Relaxed structures: Ga5AlAs4Sb2

The amount of P in Ga5AlAs4Sb2 was varied, by putting it in place of one Sb atom (next to 2 Al and 2 Ga) in cells of 48 and 24 atoms. In each cell the atoms and the lattice relaxed.

Ga5AlAs4Sb2 (Pmm2), relaxed in PBEsol:
{"group": "Pmm2", "cell": {"a": 4.119, "b": 4.119, "c": 17.405}, "sites": [["Al", "1a", 0, 0, 0.6581], ["As", "1b", 0, 0.5, 0.0795], ["As", "1b", 0, 0.5, 0.4202], ["As", "1c", 0.5, 0, 0.5789], ["As", "1c", 0.5, 0, 0.9213], ["Ga", "1a", 0, 0, 0.0003], ["Ga", "1a", 0, 0, 0.341], ["Ga", "1d", 0.5, 0.5, 0.1586], ["Ga", "1d", 0.5, 0.5, 0.4993], ["Ga", "1d", 0.5, 0.5, 0.8421], ["Sb", "1b", 0, 0.5, 0.7509], ["Sb", "1c", 0.5, 0, 0.2498]]}

P substituting for Sb (next to 2 Al and 2 Ga) in Ga5AlAs4Sb2 (Pmm2), 12.5% P, relaxed in HSE06:
{"group": "Fmm2", "cell": {"a": 8.226, "b": 16.432, "c": 34.819}, "sites": [["Al", "8b", 0.25, 0.25, 0.421], ["Al", "8d", 0.2326, 0, 0.9168], ["As", "4a", 0, 0, 0.0399], ["As", "4a", 0, 0, 0.2105], ["As", "4a", 0, 0, 0.5396], ["As", "4a", 0, 0, 0.7103], ["As", "8c", 0, 0.2485, 0.5382], ["As", "8c", 0, 0.2489, 0.2117], ["As", "16e", 0.2464, 0.1232, 0.7911], ["As", "16e", 0.2467, 0.1227, 0.9587], ["Ga", "8b", 0.25, 0.25, 0.0784], ["Ga", "8b", 0.25, 0.25, 0.252], ["Ga", "8c", 0, 0.1163, 0.8332], ["Ga", "8c", 0, 0.1223, 0.4982], ["Ga", "8c", 0, 0.1248, 0.9996], ["Ga", "8c", 0, 0.1253, 0.3292], ["Ga", "8c", 0, 0.1253, 0.1709], ["Ga", "8c", 0, 0.1263, 0.6711], ["Ga", "8d", 0.2498, 0, 0.5797], ["Ga", "8d", 0.25, 0, 0.7502], ["P", "4a", 0, 0, 0.8749], ["Sb", "4a", 0, 0, 0.375], ["Sb", "8c", 0, 0.2482, 0.8749], ["Sb", "16e", 0.2499, 0.1259, 0.625]]}

P substituting for Sb (next to 2 Al and 2 Ga) in Ga5AlAs4Sb2 (Pmm2), 12.5% P, relaxed in PBEsol:
{"group": "Fmm2", "cell": {"a": 8.199, "b": 16.373, "c": 34.66}, "sites": [["Al", "8b", 0.25, 0.25, 0.4211], ["Al", "8d", 0.2319, 0, 0.9167], ["As", "4a", 0, 0, 0.0401], ["As", "4a", 0, 0, 0.2105], ["As", "4a", 0, 0, 0.5398], ["As", "4a", 0, 0, 0.7102], ["As", "8c", 0, 0.2484, 0.5382], ["As", "8c", 0, 0.2488, 0.2119], ["As", "16e", 0.2462, 0.1231, 0.791], ["As", "16e", 0.2465, 0.1225, 0.9589], ["Ga", "8b", 0.25, 0.25, 0.0782], ["Ga", "8b", 0.25, 0.25, 0.252], ["Ga", "8c", 0, 0.1162, 0.833], ["Ga", "8c", 0, 0.1221, 0.4983], ["Ga", "8c", 0, 0.1247, 0.9998], ["Ga", "8c", 0, 0.1252, 0.329], ["Ga", "8c", 0, 0.1253, 0.1709], ["Ga", "8c", 0, 0.1265, 0.6712], ["Ga", "8d", 0.2497, 0, 0.5798], ["Ga", "8d", 0.2499, 0, 0.7501], ["P", "4a", 0, 0, 0.8746], ["Sb", "4a", 0, 0, 0.3749], ["Sb", "8c", 0, 0.2482, 0.8747], ["Sb", "16e", 0.2499, 0.1261, 0.6251]]}

P substituting for Sb (next to 2 Al and 2 Ga) in Ga5AlAs4Sb2 (Pmm2), 12.5% P, relaxed in r2SCAN:
{"group": "Fmm2", "cell": {"a": 8.213, "b": 16.405, "c": 34.748}, "sites": [["Al", "8b", 0.25, 0.25, 0.4211], ["Al", "8d", 0.2325, 0, 0.9168], ["As", "4a", 0, 0, 0.0399], ["As", "4a", 0, 0, 0.2105], ["As", "4a", 0, 0, 0.5397], ["As", "4a", 0, 0, 0.7103], ["As", "8c", 0, 0.2485, 0.5383], ["As", "8c", 0, 0.2489, 0.2118], ["As", "16e", 0.2464, 0.1231, 0.791], ["As", "16e", 0.2466, 0.1227, 0.9588], ["Ga", "8b", 0.25, 0.25, 0.0783], ["Ga", "8b", 0.25, 0.25, 0.2519], ["Ga", "8c", 0, 0.1162, 0.833], ["Ga", "8c", 0, 0.1223, 0.4983], ["Ga", "8c", 0, 0.1247, 0.9997], ["Ga", "8c", 0, 0.1253, 0.329], ["Ga", "8c", 0, 0.1253, 0.171], ["Ga", "8c", 0, 0.1264, 0.6712], ["Ga", "8d", 0.2498, 0, 0.5797], ["Ga", "8d", 0.25, 0, 0.7502], ["P", "4a", 0, 0, 0.8748], ["Sb", "4a", 0, 0, 0.3749], ["Sb", "8c", 0, 0.2481, 0.8748], ["Sb", "16e", 0.2499, 0.126, 0.6251]]}

P substituting for Sb (next to 2 Al and 2 Ga) in Ga5AlAs4Sb2 (Pmm2), 25% P, relaxed in HSE06 (doubtful):
24
Lattice="-4.0923 4.0933 0 -4.0923 -4.0933 0 4.0923 0 17.2938" pbc="T T T"
As -4.092 2.047 1.282
As -4.092 -2.047 1.355
Ga -2.021 -2.047 2.717
Ga -2.071 2.047 2.717
Sb -6.139 0 4.323
Sb -2.046 0 4.323
Ga -4.092 -0.026 5.93
Ga 0 0.026 5.93
As -4.092 2.047 7.289
As -4.092 -2.047 7.366
Ga -2.003 -2.047 8.727
Ga -2.089 2.047 8.727
As -2.046 0 10.131
As 2.046 0 10.131
Al -4.092 -0.141 11.523
Al 0 0.141 11.523
Sb 0 -2.047 12.96
P 0 2.047 12.976
Ga -2.165 -2.047 14.416
Ga -1.927 2.047 14.416
As -2.046 0 15.816
As 2.046 0 15.816
Ga 0 -4.053 17.213
Ga 0 -0.041 17.213

P substituting for Sb (next to 2 Al and 2 Ga) in Ga5AlAs4Sb2 (Pmm2), 25% P, relaxed in PBEsol:
24
Lattice="-4.0794 4.0805 0 -4.0794 -4.0805 0 4.0794 0 17.2059" pbc="T T T"
As -4.079 2.04 1.266
As -4.079 -2.04 1.355
Ga -2.009 -2.04 2.7
Ga -2.07 2.04 2.7
Sb -6.119 0 4.3
Sb -2.04 0 4.3
Ga -4.079 -0.032 5.9
Ga 0 0.032 5.9
As -4.079 2.04 7.242
As -4.079 -2.04 7.335
Ga -1.992 -2.04 8.679
Ga -2.088 2.04 8.679
As -2.04 0 10.074
As 2.04 0 10.074
Al -4.079 -0.147 11.464
Al 0 0.147 11.464
Sb 0 -2.04 12.897
P 0 2.04 12.921
Ga -2.161 -2.04 14.348
Ga -1.919 2.04 14.348
As -2.04 0 15.738
As 2.04 0 15.738
Ga 0 -4.035 17.127
Ga 0 -0.045 17.127

P substituting for Sb (next to 2 Al and 2 Ga) in Ga5AlAs4Sb2 (Pmm2), 25% P, relaxed in r2SCAN:
24
Lattice="-4.0854 4.0867 0 -4.0854 -4.0867 0 4.0854 0 17.2568" pbc="T T T"
As -4.085 2.043 1.277
As -4.085 -2.043 1.352
Ga -2.017 -2.043 2.709
Ga -2.068 2.043 2.709
Sb -6.128 0 4.313
Sb -2.043 0 4.313
Ga -4.085 -0.026 5.918
Ga 0 0.026 5.918
As -4.085 -2.043 7.35
As -4.085 2.043 7.272
Ga -2 -2.043 8.705
Ga -2.086 2.043 8.705
As -2.043 0 10.105
As 2.043 0 10.105
Al -4.085 -0.142 11.496
Al 0 0.142 11.496
Sb 0 -2.043 12.936
P 0 2.043 12.953
Ga -2.163 -2.043 14.39
Ga -1.923 2.043 14.39
As -2.043 0 15.786
As 2.043 0 15.786
Ga 0 -4.045 17.178
Ga 0 -0.041 17.178
